Relaxed structures: CrNiSe2

Hydrostatic pressure was applied to CrNiSe2. The atoms and the lattice relaxed at each pressure.

CrNiSe2 (P-3m1), at 2.5 GPa, spin-polarized, relaxed in PBEsol (VASP):
{"group": "P-3m1", "cell": {"a": 3.566, "c": 5.519}, "sites": [["Cr", "1a", 0, 0, 0], ["Ni", "1b", 0, 0, 0.5], ["Se", "2d", "1/3", "2/3", 0.7434]]}

CrNiSe2 (P-3m1), at 5 GPa, spin-polarized, relaxed in PBEsol (VASP):
{"group": "P-3m1", "cell": {"a": 3.54, "c": 5.49}, "sites": [["Cr", "1a", 0, 0, 0], ["Ni", "1b", 0, 0, 0.5], ["Se", "2d", "1/3", "2/3", 0.7434]]}

CrNiSe2 (P-3m1), at 7.5 GPa, spin-polarized, relaxed in PBEsol (VASP):
{"group": "P-3m1", "cell": {"a": 3.516, "c": 5.463}, "sites": [["Cr", "1a", 0, 0, 0], ["Ni", "1b", 0, 0, 0.5], ["Se", "2d", "1/3", "2/3", 0.7432]]}
